Relaxed structures: InGa3Al2N6

Biaxial strain was applied to InGa3Al2N6 in the (11-20) plane. Positive strain is tensile. Indices refer to the conventional cell of the ordered crystal (R3). On the hexagonal axes of the simpler crystal in which Al and In aren't told apart, (11-20) is of the type {10-10}. The atoms and the rest of the lattice relaxed, so that the only stress is the imposed one.

InGa3Al2N6 (R3), relaxed in r2SCAN (VASP):
{"group": "R3", "cell": {"a": 5.579, "c": 15.599}, "sites": [["Al", "3a", 0, 0, 0.0027], ["Al", "3a", 0, 0, 0.6646], ["Ga", "9b", 0.0086, 0.3389, 0.5011], ["In", "3a", 0, 0, 0.3312], ["N", "3a", 0, 0, 0.1275], ["N", "3a", 0, 0, 0.4671], ["N", "3a", 0, 0, 0.7873], ["N", "9b", 0.0364, 0.3371, 0.6266]]}

InGa3Al2N6 (R3), -1% biaxial strain in the (11-20) plane, relaxed in r2SCAN (VASP):
12
Lattice="-4.476 3.0014 2.8088 -0.7557 6.008 0.0005 -4.4757 3.0009 -2.8077" pbc="T T T"
Ga -4.878 5.967 -1.875
N -3.758 4.37 -1.781
N -2.064 2.554 -0.008
Al -3.259 4.031 -0.001
N -5.173 6.399 -0.008
In -6.499 8.042 -0.007
N -8.464 10.472 -0.006
Al -9.679 11.976 0
N -2.368 5.497 0.75
Ga -3.584 7.014 0.906
Ga -6.074 5.002 0.981
N -4.739 3.578 1.06

InGa3Al2N6 (R3), -1% biaxial strain in the (11-20) plane, relaxed in PBEsol (VASP):
12
Lattice="-4.475 3.0033 2.8058 -0.7593 6.0062 0.0004 -4.4747 3.0029 -2.8049" pbc="T T T"
Ga -4.877 5.97 -1.876
N -3.757 4.38 -1.784
N -2.062 2.551 -0.008
Al -3.261 4.033 -0.002
N -5.171 6.396 -0.008
In -6.495 8.037 -0.007
N -8.464 10.473 -0.007
Al -9.68 11.978 0
N -2.373 5.501 0.758
Ga -3.586 7.015 0.908
Ga -6.075 5.002 0.979
N -4.747 3.579 1.056

InGa3Al2N6 (R3), -2% biaxial strain in the (11-20) plane, relaxed in r2SCAN (VASP):
12
Lattice="-4.431 2.9712 2.8288 -0.7481 5.9473 0.0009 -4.4302 2.9705 -2.8269" pbc="T T T"
Ga -4.832 5.909 -1.884
N -3.718 4.32 -1.784
N -2.041 2.526 -0.016
Al -3.229 3.994 -0.003
N -5.121 6.332 -0.017
In -6.441 7.971 -0.015
N -8.372 10.359 -0.013
Al -9.579 11.854 -0.001
N -2.342 5.439 0.762
Ga -3.551 6.948 0.914
Ga -6.014 4.955 0.994
N -4.686 3.538 1.079

InGa3Al2N6 (R3), -2% biaxial strain in the (11-20) plane, relaxed in PBEsol (VASP):
12
Lattice="-4.43 2.9731 2.8262 -0.7517 5.9455 0.0007 -4.4293 2.9724 -2.8246" pbc="T T T"
Ga -4.831 5.911 -1.885
N -3.717 4.33 -1.787
N -2.04 2.524 -0.017
Al -3.232 3.996 -0.004
N -5.118 6.328 -0.017
In -6.436 7.965 -0.015
N -8.373 10.36 -0.014
Al -9.58 11.856 -0.001
N -2.347 5.443 0.771
Ga -3.553 6.948 0.916
Ga -6.016 4.956 0.992
N -4.695 3.54 1.075

InGa3Al2N6 (R3), -3% biaxial strain in the (11-20) plane, relaxed in r2SCAN (VASP):
12
Lattice="-4.386 2.941 2.8497 -0.7404 5.8866 0.0011 -4.3849 2.94 -2.8471" pbc="T T T"
Ga -4.787 5.851 -1.892
N -3.677 4.27 -1.788
N -2.019 2.499 -0.024
Al -3.2 3.956 -0.005
N -5.069 6.265 -0.025
In -6.383 7.9 -0.023
N -8.28 10.245 -0.02
Al -9.479 11.732 -0.002
N -2.315 5.382 0.775
Ga -3.519 6.881 0.922
Ga -5.956 4.909 1.008
N -4.633 3.498 1.098

InGa3Al2N6 (R3), -3% biaxial strain in the (11-20) plane, relaxed in PBEsol (VASP):
12
Lattice="-4.3849 2.9428 2.8475 -0.744 5.8848 0.0009 -4.384 2.942 -2.8454" pbc="T T T"
Ga -4.786 5.853 -1.894
N -3.676 4.279 -1.791
N -2.017 2.497 -0.025
Al -3.203 3.959 -0.006
N -5.066 6.261 -0.026
In -6.378 7.894 -0.023
N -8.281 10.246 -0.021
Al -9.48 11.734 -0.003
N -2.32 5.386 0.785
Ga -3.521 6.882 0.925
Ga -5.958 4.909 1.005
N -4.642 3.5 1.094

InGa3Al2N6 (R3), -3% biaxial strain in the (11-20) plane, other dimensions held, relaxed in r2SCAN (VASP):
12
Lattice="-4.3854 2.9405 2.7896 -0.7404 5.8866 0 -4.3854 2.9405 -2.7896" pbc="T T T"
Ga -4.784 5.848 -1.861
N -3.683 4.274 -1.762
N -2.023 2.504 -0.015
Al -3.198 3.955 -0.004
N -5.069 6.268 -0.017
In -6.377 7.892 -0.016
N -8.284 10.249 -0.014
Al -9.476 11.727 -0.004
N -2.317 5.385 0.747
Ga -3.514 6.879 0.9
Ga -5.954 4.905 0.981
N -4.637 3.503 1.065

InGa3Al2N6 (R3), -3% biaxial strain in the (11-20) plane, other dimensions held, relaxed in PBEsol (VASP):
12
Lattice="-4.3844 2.9424 2.7861 -0.744 5.8848 0 -4.3844 2.9424 -2.7861" pbc="T T T"
Ga -4.783 5.851 -1.862
N -3.682 4.284 -1.765
N -2.022 2.502 -0.016
Al -3.2 3.957 -0.004
N -5.066 6.264 -0.017
In -6.372 7.885 -0.015
N -8.284 10.25 -0.015
Al -9.478 11.729 -0.004
N -2.322 5.389 0.756
Ga -3.516 6.879 0.903
Ga -5.956 4.905 0.979
N -4.646 3.505 1.06
